Relaxed structures from a DFT study of Ni on Si's site in GeSi (F-43m)

They can include metastable forms and reference structures, such as a clean host or a free molecule. Learned potentials proposed many of the starting structures, and made any amorphous part.

A periodic cell (Ge27NiSi26, charge -4), relaxed in DD-RSH-CAM:
54
Lattice="-8.3202 0 8.3202 0 8.3202 8.3202 -8.3202 8.3202 0" pbc="T T T"
Ge -5.552 2.776 2.783
Ge -8.332 5.584 2.789
Ge -11.079 8.298 2.79
Si -6.875 6.99 4.134
Si -9.651 9.753 4.103
Si -4.163 4.206 4.161
Ge -2.718 2.783 5.494
Ge -5.589 5.566 5.542
Ge -8.337 8.298 5.534
Ge -8.321 2.763 5.616
Ge -13.863 8.309 5.593
Si -4.142 6.948 6.908
Si -6.939 9.715 6.916
Si -12.44 9.783 6.895
Si -9.704 12.523 6.934
Si -6.849 4.129 6.971
Si -9.702 6.916 6.97
Ge -11.038 2.773 8.337
Ge -8.314 5.473 8.337
Ge -13.858 5.587 8.312
Ge -11.14 8.308 8.323
Ge -5.544 8.317 8.317
Ge -8.327 11.096 8.327
Ge -13.891 10.987 8.353
Ge -11.089 13.888 8.354
Ge -16.516 8.452 8.469
Ni -15.172 9.736 9.62
Si -12.509 12.46 9.629
Si -9.682 15.304 9.65
Si -6.933 6.915 9.709
Si -9.736 9.713 9.714
Si -4.143 9.715 9.714
Si -6.934 12.516 9.709
Si -9.647 4.11 9.809
Si -12.543 6.992 9.791
Ge -16.478 10.919 10.936
Ge -11.11 5.557 11.048
Ge -14.022 8.463 10.967
Ge -8.326 8.312 11.101
Ge -11.154 11.089 11.099
Ge -13.878 13.8 11.094
Si -12.545 9.636 12.435
Si -15.349 12.435 12.425
Si -9.729 6.929 12.499
Si -6.939 9.711 12.512
Si -9.693 12.45 12.476
Si -12.506 15.236 12.481
Ge -13.878 11.098 13.818
Ge -11.091 8.382 13.859
Ge -11.091 13.842 13.873
Ge -16.599 13.876 13.881
Si -9.662 9.63 15.319
Si -12.489 12.455 15.27
Si -15.332 15.31 15.309

A periodic cell (Ge27NiSi26, charge -3, net moment 1 μB), relaxed in DD-RSH-CAM:
54
Lattice="-8.3202 0 8.3202 0 8.3202 8.3202 -8.3202 8.3202 0" pbc="T T T"
Ge -5.539 2.789 2.782
Ge -8.321 5.582 2.779
Ge -11.068 8.317 2.78
Si -6.875 6.974 4.138
Si -4.153 4.21 4.167
Si -9.694 9.769 4.15
Ge -2.776 2.774 5.548
Ge -8.321 8.317 5.523
Ge -8.306 2.777 5.586
Ge -11.088 5.536 5.553
Ge -5.586 5.56 5.551
Ge -13.859 8.315 5.571
Si -9.688 6.935 6.947
Si -4.137 6.945 6.907
Si -6.937 9.719 6.925
Si -12.491 9.766 6.949
Si -9.712 12.525 6.926
Si -6.865 4.14 6.977
Ge -11.055 2.776 8.332
Ge -8.306 5.516 8.333
Ge -13.859 5.583 8.318
Ge -11.112 8.314 8.316
Ge -5.533 8.322 8.309
Ge -8.324 11.112 8.317
Ge -16.598 8.367 8.358
Ge -13.928 11.006 8.398
Ge -11.1 13.877 8.355
Si -6.93 6.949 9.709
Ni -15.275 9.636 9.712
Si -9.715 9.717 9.704
Si -4.148 9.718 9.713
Si -12.513 12.466 9.652
Si -6.93 12.512 9.708
Si -9.69 15.284 9.654
Si -9.67 4.145 9.771
Si -12.499 6.973 9.763
Ge -13.914 8.391 11.041
Ge -16.574 11.022 11.038
Ge -11.09 5.563 11.055
Ge -8.329 8.321 11.107
Ge -11.119 11.102 11.089
Ge -13.871 13.843 11.09
Si -9.731 6.946 12.504
Si -12.508 9.678 12.45
Si -6.927 9.717 12.493
Si -15.308 12.469 12.45
Si -9.689 12.473 12.476
Si -12.484 15.256 12.475
Ge -13.872 11.099 13.838
Ge -11.095 8.39 13.865
Ge -16.604 13.879 13.862
Si -9.676 9.672 15.283
Si -12.486 12.471 15.269
Si -15.304 15.285 15.269

A periodic cell (Ge27NiSi26, charge -2, net moment 2 μB), relaxed in DD-RSH-CAM:
54
Lattice="-8.3202 0 8.3202 0 8.3202 8.3202 -8.3202 8.3202 0" pbc="T T T"
Ge -5.546 2.781 2.771
Ge -8.318 5.585 2.771
Ge -11.079 8.32 2.775
Ge -5.496 8.316 2.821
Si -9.692 9.751 4.143
Si -4.153 4.177 4.163
Si -6.887 6.952 4.165
Ge -11.091 5.548 5.546
Ge -8.322 8.321 5.53
Ge -11.092 11.077 5.545
Ge -8.315 2.782 5.566
Ge -5.566 5.542 5.552
Ge -13.863 8.321 5.56
Si -9.693 6.937 6.943
Si -4.154 6.94 6.925
Si -6.932 9.719 6.923
Si -12.492 9.751 6.945
Si -9.71 12.497 6.926
Si -6.883 4.143 6.959
Ge -11.073 2.783 8.321
Ge -8.313 5.515 8.323
Ge -13.867 5.585 8.319
Ge -11.104 8.321 8.315
Ge -5.546 8.323 8.319
Ge -8.317 11.102 8.319
Ge -11.097 13.864 8.339
Ge -13.913 11.037 8.366
Si -6.932 6.93 9.705
Si -12.47 6.95 9.749
Ni -15.235 9.581 9.72
Si -9.712 9.719 9.706
Si -4.151 9.719 9.705
Si -12.505 12.466 9.659
Si -6.932 12.51 9.705
Si -9.709 15.277 9.66
Si -9.679 4.143 9.752
Ge -16.592 11.036 11.041
Ge -11.084 5.542 11.071
Ge -8.317 8.322 11.092
Ge -11.108 11.105 11.089
Ge -13.869 13.838 11.089
Si -9.711 6.94 12.484
Si -12.468 9.698 12.489
Si -6.932 9.719 12.488
Si -15.3 12.465 12.45
Si -9.694 12.49 12.472
Si -12.489 15.257 12.47
Ge -13.869 11.105 13.846
Ge -11.091 8.345 13.866
Ge -16.617 13.864 13.86
Si -9.711 9.693 15.247
Si -15.299 15.279 15.25
Si -12.487 12.49 15.261
Ge -8.346 8.341 16.612

A periodic cell (Ge27NiSi26, net moment 2 μB), relaxed in DD-RSH-CAM:
54
Lattice="-8.3202 0 8.3202 0 8.3202 8.3202 -8.3202 8.3202 0" pbc="T T T"
Ge -8.318 5.548 2.776
Ge -0.096 2.901 2.875
Si -4.171 4.15 4.144
Si -6.899 6.947 4.122
Si -9.698 9.648 4.157
Ge -2.772 2.788 5.545
Ge -5.55 5.569 5.516
Ge -8.293 8.294 5.549
Ge -5.528 11.065 5.537
Ge -8.315 13.89 5.574
Si -6.936 4.171 6.896
Si -9.705 6.92 6.931
Si -4.149 6.925 6.92
Si -12.481 9.648 6.938
Si -6.924 9.7 6.932
Si -9.692 12.469 6.946
Ge -5.447 2.897 8.221
Ge -13.862 5.548 8.318
Ge -8.316 5.539 8.32
Ge -11.088 8.295 8.343
Ge -5.54 8.304 8.316
Ge -8.308 11.076 8.329
Ge -2.759 11.064 8.304
Ge -11.062 13.891 8.322
Ge -16.567 8.384 8.385
Si -9.739 4.171 9.698
Si -12.516 6.949 9.735
Si -6.93 6.924 9.706
Si -9.705 9.701 9.713
Si -4.155 9.7 9.7
Ni -15.257 9.889 9.704
Si -12.442 12.491 9.716
Si -6.931 12.482 9.706
Si -9.668 15.265 9.678
Ge -13.936 8.385 11.024
Ge -11.122 5.57 11.086
Ge -8.321 8.304 11.097
Ge -11.1 11.065 11.109
Ge -5.554 11.075 11.083
Ge -13.864 13.862 11.094
Ge -11.091 16.617 11.071
Si -9.717 6.925 12.488
Si -12.502 9.641 12.455
Si -6.937 9.7 12.481
Si -15.243 12.492 12.518
Si -9.699 12.463 12.477
Si -12.474 15.241 12.484
Ge -11.093 8.34 13.864
Ge -8.331 11.064 13.878
Ge -11.089 13.844 13.867
Ge -13.886 16.616 13.865
Si -9.682 9.639 15.274
Si -12.479 12.463 15.257
Si -15.281 15.264 15.288

A periodic cell (Ge27NiSi26, charge -1, net moment 3 μB), relaxed in DD-RSH-CAM:
54
Lattice="-8.3202 0 8.3202 0 8.3202 8.3202 -8.3202 8.3202 0" pbc="T T T"
Ge -5.545 2.772 2.772
Ge -8.326 5.545 2.782
Ge -0.075 2.842 2.852
Si -6.908 6.96 4.125
Si -4.157 4.168 4.159
Si -9.71 9.676 4.167
Ge -5.565 5.57 5.516
Ge -11.093 11.082 5.544
Ge -5.54 11.069 5.53
Ge -8.309 8.297 5.55
Si -6.91 4.168 6.908
Si -9.691 6.909 6.944
Si -4.147 6.926 6.917
Si -12.469 9.676 6.927
Si -6.933 9.706 6.933
Si -9.707 12.484 6.93
Ge -5.463 2.844 8.242
Ge -13.855 5.546 8.311
Ge -8.304 5.517 8.332
Ge -11.085 8.296 8.327
Ge -5.538 8.308 8.313
Ge -8.318 11.093 8.32
Ge -2.754 11.069 8.317
Ge -11.062 13.892 8.335
Ge -16.568 8.367 8.389
Si -9.729 4.169 9.725
Si -6.93 6.932 9.707
Si -12.511 6.961 9.727
Si -9.704 9.706 9.705
Si -4.158 9.705 9.708
Ni -15.255 9.891 9.701
Si -12.449 12.491 9.689
Si -6.931 12.491 9.705
Si -9.674 15.278 9.687
Ge -13.937 8.372 11.02
Ge -11.121 5.571 11.072
Ge -8.323 8.308 11.1
Ge -11.105 11.07 11.098
Ge -13.875 13.837 11.083
Ge -11.096 16.618 11.089
Si -9.719 6.925 12.491
Si -12.505 9.648 12.451
Si -6.927 9.705 12.48
Si -15.272 12.489 12.507
Si -9.702 12.456 12.482
Si -12.488 15.227 12.471
Ge -11.093 8.345 13.864
Ge -8.319 11.068 13.884
Ge -11.089 13.846 13.868
Ge -16.623 13.891 13.895
Ge -13.869 16.618 13.863
Si -9.678 9.646 15.28
Si -12.477 12.455 15.254
Si -15.272 15.277 15.283

A periodic cell (Ge27NiSi26, net moment 2 μB), relaxed in HSE06:
54
Lattice="-8.3202 0 8.3202 0 8.3202 8.3202 -8.3202 8.3202 0" pbc="T T T"
Ge -8.312 5.553 2.777
Ge -2.79 5.559 2.777
Si -4.171 4.153 4.145
Si -6.902 6.952 4.132
Si -9.685 9.673 4.144
Ge -2.77 2.798 5.547
Ge -5.539 5.558 5.528
Ge -8.301 8.303 5.543
Ge -0.004 5.556 5.56
Si -6.941 4.168 6.913
Si -9.713 6.934 6.924
Si -4.157 6.934 6.931
Si -6.923 9.706 6.928
Si -9.689 12.473 6.949
Si -12.493 9.672 6.951
Ge -5.546 2.827 8.317
Ge -8.326 5.545 8.31
Ge -13.861 5.553 8.323
Ge -2.756 5.557 8.313
Ge -11.094 8.305 8.337
Ge -5.546 8.311 8.323
Ge -8.307 11.076 8.33
Ge -16.577 8.387 8.372
Si -9.72 4.166 9.693
Si -6.931 6.919 9.706
Si -12.507 6.954 9.732
Si -9.709 9.707 9.714
Si -4.15 9.707 9.699
Ni -15.267 9.787 9.692
Si -12.463 12.481 9.728
Si -6.931 12.487 9.706
Si -9.678 15.265 9.692
Ge -13.945 8.405 11.018
Ge -8.316 2.829 11.096
Ge -8.314 8.311 11.09
Ge -11.099 11.072 11.114
Ge -5.553 11.076 11.083
Ge -13.853 13.87 11.105
Ge -11.085 16.628 11.078
Si -9.706 6.934 12.48
Si -12.499 9.654 12.459
Si -6.938 9.707 12.486
Si -15.232 12.484 12.498
Si -9.697 12.474 12.477
Si -12.465 15.257 12.491
Ge -11.095 8.319 13.862
Ge -13.844 11.073 13.858
Ge -8.333 11.075 13.879
Ge -11.09 13.848 13.867
Ge -13.878 16.626 13.871
Si -9.693 9.657 15.263
Si -12.48 12.475 15.259
Si -15.268 15.262 15.276
Ge -11.078 11.074 16.623

A periodic cell (Ge27NiSi26), relaxed in DD-RSH-CAM:
54
Lattice="-8.3202 0 8.3202 0 8.3202 8.3202 -8.3202 8.3202 0" pbc="T T T"
Ge -5.55 2.79 2.77
Ge -8.281 5.646 2.763
Si -4.152 4.159 4.168
Si -6.859 6.997 4.169
Si -9.682 9.65 4.157
Ge -2.771 8.284 5.549
Ge -5.542 5.532 5.567
Ge -11.085 5.565 5.556
Ge -8.292 8.311 5.578
Ge -11.083 11.101 5.556
Si -9.695 12.48 6.944
Si -6.919 4.105 6.963
Si -9.685 6.924 6.958
Si -4.159 6.923 6.95
Si -12.484 9.65 6.955
Si -6.916 9.725 6.954
Ge -8.379 0.226 8.244
Ge -8.309 5.512 8.328
Ge -11.066 8.314 8.349
Ge -5.543 8.314 8.335
Ge -8.299 11.11 8.342
Ge -11.082 13.867 8.333
Ge -13.884 5.646 8.352
Ge -13.938 10.981 8.405
Si -9.678 4.109 9.715
Si -6.926 6.915 9.713
Ni -15.246 9.482 9.711
Si -9.687 9.726 9.724
Si -4.162 9.727 9.706
Si -12.494 12.43 9.719
Si -6.925 12.531 9.715
Si -9.678 15.332 9.67
Si -12.484 7.003 9.773
Ge -16.557 10.979 11.017
Ge -11.082 5.539 11.095
Ge -8.306 8.313 11.096
Ge -2.785 8.318 11.086
Ge -11.053 11.117 11.123
Ge -13.862 13.838 11.102
Ge -13.8 8.517 11.176
Si -9.693 6.923 12.478
Si -6.934 9.726 12.477
Si -15.249 12.424 12.464
Si -9.671 12.558 12.458
Si -12.483 15.243 12.474
Si -12.393 9.746 12.566
Ge -8.334 11.12 13.841
Ge -5.552 8.314 13.851
Ge -13.838 11.116 13.906
Ge -16.63 13.859 13.866
Si -9.794 9.755 15.168
Si -12.503 12.557 15.288
Si -15.3 15.324 15.268
Ge -11.119 11.121 16.626

A periodic cell (Ge27NiSi26, charge -1, net moment 1 μB), relaxed in DD-RSH-CAM:
54
Lattice="-8.3202 0 8.3202 0 8.3202 8.3202 -8.3202 8.3202 0" pbc="T T T"
Ge -2.792 5.547 2.771
Ge -5.485 8.244 2.803
Si -9.675 9.739 4.109
Si -4.173 4.151 4.159
Si -6.894 6.902 4.158
Ge -8.301 8.324 5.503
Ge -5.563 5.52 5.564
Ge -11.106 11.079 5.555
Ge -8.315 13.877 5.563
Si -6.942 4.148 6.946
Si -4.152 6.919 6.921
Si -9.714 6.967 6.9
Si -6.923 9.708 6.912
Si -9.71 12.476 6.937
Si -12.535 9.718 6.979
Ge -8.338 5.57 8.294
Ge -11.111 8.315 8.32
Ge -5.54 8.31 8.303
Ge -8.313 11.079 8.315
Ge -11.099 13.855 8.334
Ge -5.63 2.783 8.391
Ge -16.594 8.375 8.366
Si -9.759 4.207 9.673
Si -12.473 6.906 9.716
Si -6.935 6.937 9.698
Si -9.712 9.704 9.706
Si -4.153 9.709 9.688
Si -12.496 12.473 9.704
Si -6.93 12.487 9.695
Si -9.689 15.258 9.656
Ni -15.265 9.649 9.89
Ge -8.35 2.913 11.04
Ge -5.536 5.564 11.101
Ge -8.326 8.309 11.095
Ge -2.748 8.319 11.066
Ge -11.111 11.077 11.098
Ge -5.553 11.078 11.082
Ge -8.325 13.869 11.084
Si -9.718 6.929 12.487
Si -12.472 9.655 12.475
Si -6.942 9.705 12.485
Si -15.268 12.506 12.482
Si -9.701 12.466 12.47
Si -12.468 15.284 12.481
Ge -13.862 11.078 13.823
Ge -11.089 13.864 13.85
Ge -11.088 8.326 13.874
Ge -8.338 11.073 13.885
Ge -13.882 16.632 13.886
Si -12.484 12.473 15.228
Si -9.691 9.65 15.267
Si -15.3 15.273 15.278
Ge -11.082 11.076 16.606
Ge -13.867 13.87 16.615
